Crystal record: Al5N2PSb2 (Imm2)

Al5N2PSb2 was built from In5N2PAs2 (Imm2; itself made from InAs by substitution) by replacing In by Al, then replacing As by Sb.

Method
The geometry is from r2SCAN (VASP, 520 eV cutoff) under symmetry constraints. Single-point runs followed with the hybrid HSE06 (VASP). Values from the machine-learned potential SevenNet-l3i5 follow a separate relaxation.

Computing times, on virtual CPUs of a shared Intel Xeon server
Method | k-points | One run
r2SCAN (VASP) | 9×9×9 | 5.9 min on 2 CPUs
OFR2 (VASP) | 9×9×9 | 6.4 min on 1 CPU
HSE06 (VASP) | 10×10×10 | 2.2 h on 16 CPUs
SevenNet-l3i5 | n/a | under 1 s on 1 CPU
One run is the wall time to compute the 10-atom cell from scratch, at fixed geometry with those k-points, plus any analysis of its bands, orbitals and charges, which differs between methods. HSE06 (VASP) takes its exact exchange from every second k-point along each axis.

The cell's proportions changed by 24% as it relaxed. The formation energy's elemental references include orthorhombic P. HSE06 tends to make a metal's bands too wide and its moments too large, so a GGA is often nearer to measurement. The density of states is a broadened average over interpolated bands, and can be 20% or more from the value at the Fermi level itself.

Structure
The crystal is orthorhombic (Imm2). Its primitive cell in extended XYZ format, in Å:
10
Lattice="-3.2933 0 0 0 0 -5.0308 1.6466 -10.3662 -2.5154" pbc="T T T"
N 0 -4.511 -4.923
N -1.647 -5.855 -2.408
P 0 0 -4.684
Sb -1.647 -2.397 -2.327
Sb 0 -7.97 -4.843
Al -1.647 0 -1.218
Al 0 -2.546 -4.619
Al -1.647 -4.696 -5.931
Al 0 -5.67 -3.416
Al -1.647 -7.821 -2.103

Properties
Property | Method and value
Formation energy (eV/atom) | r2SCAN gives −0.504, SevenNet-l3i5 gives −0.374
Volume per atom (Å³) | r2SCAN gives 17.17, SevenNet-l3i5 gives 17.38
Bulk modulus (GPa) | SevenNet-l3i5 gives 60
Density of states within 0.4 eV of E_F (states/eV per atom) | r2SCAN gives 0.19, HSE06 gives 0.15

It has no band gap in r2SCAN. It has none in HSE06 either.

Stability
At 0 K, SevenNet-l3i5 finds it unstable, with imaginary vibration in a supercell of 80 atoms (down to 60i cm⁻¹).